Crystal record: BaSrPb2Br8 (P-1)

This crystal was modelled from SrPbBr4 (C2/m) by replacing 50% of the Sr by Ba in an ordered pattern.

Method
Structure relaxed by r2SCAN+rVV10 in our DFT code. Also run on that structure: the hybrid HSE06 (VASP). Relaxed separately: rVV10 (our DFT code).

Computing times, on virtual CPUs of a shared AMD EPYC server
Method | k-points | One run
r2SCAN+rVV10 (our DFT code) | 4×4×3 | 78 s on 2 CPUs
r2SCAN+rVV10 (VASP) | 4×4×3 | not given
rVV10 (our DFT code) | 4×4×3 | 64 s on 1 CPU
r2SCAN+rVV10+SOC (our DFT code) | 4×4×3 | 58 s on 4 CPUs
HSE06 (VASP) | 2×2×2 | not given
RS-DDH+SOC (our DFT code) | 2×2×2 | 2 min on 4 CPUs
One run is the wall time to compute the 12-atom cell from scratch, at fixed geometry with those k-points, plus any analysis of its bands, orbitals and charges, which differs between methods. One run of RS-DDH+SOC (our DFT code) leaves out the run for its permittivity.

Spin-orbit coupling is left out of the properties listed below, though the crystal holds Pb. The formation energy's elemental references include the Br2 molecule.

Structure
Triclinic, P-1 (No. 2), with a = 7.635 Å, b = 7.648 Å, c = 9.149 Å, α = 107.5°, β = 107.2°, γ = 106.5°
Br 2i (0.042, 0.308, 0.826), 2i (0.463, 0.204, 0.668), 2i (0.480, 0.218, 0.173), 2i (0.045, 0.302, 0.349)
Ba 1a (0, 0, 0)
Sr 1h (1/2, 1/2, 1/2)
Pb 1b (0, 0, 1/2), 1e (1/2, 1/2, 0)

Properties
Property | r2SCAN+rVV10 | HSE06 | rVV10
Band gap (eV) | 3.33 | 3.85 | 2.74
Formation energy (eV/atom) | −1.907 | n/a | −1.791
Volume per atom (Å³) | 37.01 | n/a | 36.98
Bulk modulus (GPa) | n/a | n/a | 17
Harmonic-mean hole mass (m_e) | 1.13 | n/a | 1.07

In r2SCAN+rVV10 the gap is indirect; the valence edge is mainly Br p; the conduction edge is mainly Pb p. VdW-DF2 in the program VASP disagrees on the volume per atom, giving 40.23 Å³. Local-orbital LDA in the program SIESTA disagrees on the volume per atom, giving 33.82 Å³.

Stability
At 0 K, r2SCAN+rVV10 finds a vibration that is very soft or unstable, though rVV10 finds no imaginary vibration at the zone centre.